Crystal record: SrGd2O4 (Pnma)

The starting structure is Materials Project mp-3523.

Method
VASP relaxed the atoms and the lattice in PBE+U, with PBE PAW potentials (O, Sr_sv, Gd), a 520 eV cutoff, Gaussian smearing of 0.05 eV, U = 6 eV on Gd f and 2×7×2 k-points along the computed cell's own vectors. The spins are collinear and spin–orbit coupling is left out, so no moment has an orbital part. An atom's moment is the part within a sphere round it, so the atoms' moments needn't add up to the cell's. In a test, a search of spin orders like the one below ended with antiparallel spins for three in four known antiferromagnets, and with parallel ones for seven in eight ferromagnets.

Computing times, on virtual CPUs of a shared Intel Xeon server
Method | k-points | Work | Runs | Total CPU time
PBE+U (VASP) | 2×7×2 | 1 cell of 28 atoms, relaxed | 5 | 36 h
A total includes any relaxation, mostly from another method's geometry, and further runs for band edges, spin states, other properties or references, whose cells and meshes can differ.

The PBE+U formation energy is against the pure elements, each relaxed by the same method. It includes the fitted corrections of Wang et al. (2021) that the Materials Project uses: −0.687 eV for each O. In a test on known compounds, such values lay typically 0.05 eV per atom from measured enthalpies, and over 0.18 in one case of ten. It doesn't show whether the crystal is stable against other compounds.

Structure
The crystal is orthorhombic (Pnma). Its 28-atom cell in extended XYZ format, in Å:
28
Lattice="10.2705 0 0 0 3.4915 0 0 0 12.175" pbc="T T T"
O 9.502 0.873 11.22
O 0.768 2.619 0.955
O 4.367 0.873 7.043
O 5.903 2.619 5.132
O 0.123 0.873 3.462
O 10.147 2.619 8.713
O 5.259 0.873 2.625
O 5.012 2.619 9.55
O 6.45 0.873 11.929
O 3.82 2.619 0.246
O 1.315 0.873 6.334
O 8.956 2.619 5.841
O 8.089 2.619 2.175
O 2.182 0.873 10
O 2.953 2.619 3.913
O 7.317 0.873 8.262
Sr 2.537 2.619 7.891
Sr 7.733 0.873 4.284
Sr 7.673 2.619 10.371
Sr 2.598 0.873 1.804
Gd 9.485 0.873 7.448
Gd 0.785 2.619 4.727
Gd 4.35 0.873 10.815
Gd 5.92 2.619 1.36
Gd 5.946 2.619 7.453
Gd 4.325 0.873 4.722
Gd 0.811 2.619 10.809
Gd 9.46 0.873 1.366

Spin moments in μB, in the same order of atoms:
PBE+U: 0.01 −0.01 0.01 −0.01 0.02 −0.02 0.02 −0.02 0.01 −0.01 0.01 −0.01 −0.01 0.01 −0.01 0.01 0.00 0.00 0.00 0.00 6.84 −6.84 6.84 −6.84 −6.84 6.84 −6.84 6.84

Results
Net spin moment of the 28-atom cell: PBE+U gives 0.00 μB
Formation energy: PBE+U gives −3.631 eV/atom
Volume: PBE+U gives 15.59 Å³ per atom

In PBE+U the state given has antiparallel spins that cancel, and a gap at the computed k-points. Its spins started with sizes of 7 μB on Gd. The crystal was first relaxed from a start with parallel spins, and two other patterns of signs were then tried at that geometry. The lower lay 1 meV per atom of Gd below the first state, so it was relaxed in its turn and is the one given. The first had parallel spins, with a net moment of 56.00 μB for this cell. So small a difference leaves the true order open. The relaxation kept the symmetry of the atoms and their starting spins. Any distortions of under 0.02 Å were then averaged out.

Experiment
The measured lattice constant a is 10.1226 Å (Yang et al., 2003), while PBE+U gives 10.271 Å. The measured lattice constant b is 3.472 Å (Yang et al., 2003), while PBE+U gives 3.492 Å. The measured lattice constant c is 12.0482 Å (Yang et al., 2003), while PBE+U gives 12.175 Å. The measured ordered moment of Gd is 6.8 μB at 2 K (Qureshi et al., 2022; it includes the orbital moment).